Relaxed structures: SnGe7Se8

In SnGe7Se8, one Se atom in 16 (site 6 of 6) was replaced by Cl or Bi. All runs used one cell of 32 atoms, in which the atoms and the lattice relaxed.

SnGe7Se8 (Cm), relaxed in r2SCAN+rVV10:
{"group": "Cm", "cell": {"a": 9.089, "b": 7.682, "c": 11.036, "beta": 90.11}, "sites": [["Ge", "2a", 0.1883, 0, 0.6293], ["Ge", "2a", 0.3139, 0.5, 0.1229], ["Ge", "2a", 0.3153, 0, 0.1244], ["Ge", "4b", 0.0657, 0.25, 0.3731], ["Ge", "4b", 0.4346, 0.2497, 0.8776], ["Se", "2a", 0.1197, 0.5, 0.8579], ["Se", "2a", 0.1214, 0, 0.8544], ["Se", "2a", 0.3795, 0, 0.3506], ["Se", "2a", 0.3805, 0.5, 0.3502], ["Se", "4b", 0.129, 0.2497, 0.1483], ["Se", "4b", 0.376, 0.2435, 0.6512], ["Sn", "2a", 0.1708, 0.5, 0.6099]]}

SnGe7Se8 (Cm), relaxed in rVV10:
{"group": "Cm", "cell": {"a": 9.027, "b": 7.967, "c": 11.326, "beta": 90.22}, "sites": [["Ge", "2a", 0.1906, 0, 0.6312], ["Ge", "2a", 0.3098, 0.5, 0.1238], ["Ge", "2a", 0.3121, 0, 0.1273], ["Ge", "4b", 0.0629, 0.2497, 0.3708], ["Ge", "4b", 0.4379, 0.2497, 0.8756], ["Se", "2a", 0.129, 0.5, 0.8608], ["Se", "2a", 0.1306, 0, 0.8573], ["Se", "2a", 0.3701, 0, 0.3542], ["Se", "2a", 0.3726, 0.5, 0.3521], ["Se", "4b", 0.1197, 0.2499, 0.1454], ["Se", "4b", 0.3848, 0.2433, 0.6486], ["Sn", "2a", 0.1747, 0.5, 0.6124]]}

Cl substituting for Se (site 6 of 6) in SnGe7Se8 (Cm), 1 in 16, relaxed in r2SCAN+rVV10:
32
Lattice="0 7.6507 0 -9.0408 0 -0.0145 -4.5024 3.8254 11.0239" pbc="T T T"
Ge -5.101 1.929 1.343
Ge -0.627 1.857 1.289
Ge -5.101 5.722 1.343
Ge -0.627 5.793 1.289
Se -7.984 3.825 1.486
Se -3.433 7.651 1.512
Se -3.39 3.825 1.592
Se -7.919 7.651 1.564
Se -5.614 1.857 3.84
Se -10.112 1.965 3.791
Se -10.112 5.685 3.791
Se -5.614 5.794 3.84
Ge -2.782 3.825 4.087
Ge -7.354 7.651 4.073
Sn -2.973 7.651 4.283
Sn -7.453 3.825 4.376
Ge -8.368 5.646 6.859
Ge -3.857 5.767 6.895
Ge -3.857 9.534 6.895
Ge -8.368 9.656 6.859
Se -10.132 3.825 7.131
Se -5.57 3.825 7.104
Cl -10.007 7.651 7.105
Se -5.591 7.651 7.105
Se -7.883 5.744 9.336
Se -7.883 9.558 9.336
Se -12.44 5.703 9.395
Se -12.44 9.599 9.395
Ge -6.178 7.651 9.598
Ge -10.718 3.825 9.667
Ge -6.186 3.825 9.654
Ge -11.015 7.651 10.318

Cl substituting for Se (site 6 of 6) in SnGe7Se8 (Cm), 1 in 16, relaxed in rVV10:
32
Lattice="0 7.9302 0 -8.998 0 -0.0176 -4.4777 3.9651 11.3351" pbc="T T T"
Ge -0.587 1.934 1.365
Ge -5.03 1.992 1.397
Ge -5.03 5.938 1.397
Ge -0.587 5.997 1.365
Se -7.864 3.965 1.499
Se -3.32 7.93 1.549
Se -3.279 3.965 1.606
Se -7.794 7.93 1.573
Se -9.974 2.039 3.932
Se -9.974 5.892 3.932
Se -5.495 1.925 3.967
Se -5.495 6.005 3.967
Ge -2.74 3.965 4.177
Ge -7.282 7.93 4.152
Sn -2.898 7.93 4.41
Sn -7.366 3.965 4.472
Ge -8.349 5.855 7.093
Ge -3.896 5.98 7.092
Ge -3.896 9.88 7.092
Ge -8.349 10.005 7.093
Se -10.157 3.965 7.293
Se -5.647 3.965 7.306
Cl -10.042 7.93 7.291
Se -5.67 7.93 7.278
Se -7.948 5.952 9.642
Se -7.948 9.908 9.642
Se -12.459 5.922 9.653
Se -12.459 9.938 9.653
Ge -10.691 3.965 9.896
Ge -6.196 7.93 9.857
Ge -6.221 3.965 9.962
Ge -10.967 7.93 10.476

Bi substituting for Se (site 6 of 6) in SnGe7Se8 (Cm), 1 in 16, relaxed in r2SCAN+rVV10:
32
Lattice="0 7.7245 0 -9.1019 0 0.024 -4.5816 3.8622 11.0597" pbc="T T T"
Ge -0.584 1.937 1.327
Ge -0.584 5.788 1.327
Ge -5.174 1.946 1.359
Ge -5.174 5.778 1.359
Se -3.503 7.724 1.515
Se -8.025 3.862 1.631
Se -3.468 3.862 1.587
Se -7.992 7.724 1.642
Se -10.251 1.985 3.839
Se -10.251 5.739 3.839
Se -5.67 1.888 3.871
Se -5.67 5.836 3.871
Ge -2.847 3.862 4.072
Ge -7.364 7.724 4.123
Sn -3.009 7.724 4.264
Sn -7.546 3.862 4.429
Ge -8.495 5.695 6.908
Ge -8.495 9.754 6.908
Ge -3.946 5.789 6.986
Ge -3.946 9.659 6.986
Bi -10.336 7.724 7.146
Se -10.204 3.862 7.216
Se -5.632 3.862 7.195
Se -5.624 7.724 7.17
Se -7.907 5.79 9.372
Se -7.907 9.659 9.372
Se -12.551 5.757 9.512
Se -12.551 9.692 9.512
Ge -6.24 7.724 9.649
Ge -10.821 3.862 9.738
Ge -6.227 3.862 9.694
Ge -10.94 7.724 9.921

Bi substituting for Se (site 6 of 6) in SnGe7Se8 (Cm), 1 in 16, relaxed in rVV10:
32
Lattice="0 8.027 0 -9.0268 0 0.0631 -4.5904 4.0135 11.3887" pbc="T T T"
Ge -5.093 2.018 1.449
Ge -5.093 6.009 1.449
Ge -9.572 2.01 1.456
Ge -9.572 6.017 1.456
Se -3.38 8.027 1.527
Se -3.348 4.013 1.613
Se -7.864 4.013 1.662
Se -7.835 8.027 1.7
Se -5.508 1.944 4.043
Se -10.063 2.07 4.022
Se -10.063 5.957 4.022
Se -5.508 6.083 4.043
Ge -2.788 4.013 4.171
Ge -7.273 8.027 4.262
Sn -2.906 8.027 4.348
Sn -7.4 4.013 4.535
Ge -8.496 5.902 7.116
Ge -8.496 10.152 7.116
Ge -4 6.03 7.256
Ge -4 10.024 7.256
Se -10.287 4.013 7.396
Se -5.707 4.013 7.4
Bi -10.344 8.027 7.397
Se -5.733 8.027 7.373
Se -8.022 6.024 9.686
Se -8.022 10.03 9.686
Se -12.585 5.973 9.879
Ge -6.312 8.027 9.921
Se -12.585 10.081 9.879
Ge -10.784 4.013 9.994
Ge -6.313 4.013 9.979
Ge -10.976 8.027 10.263
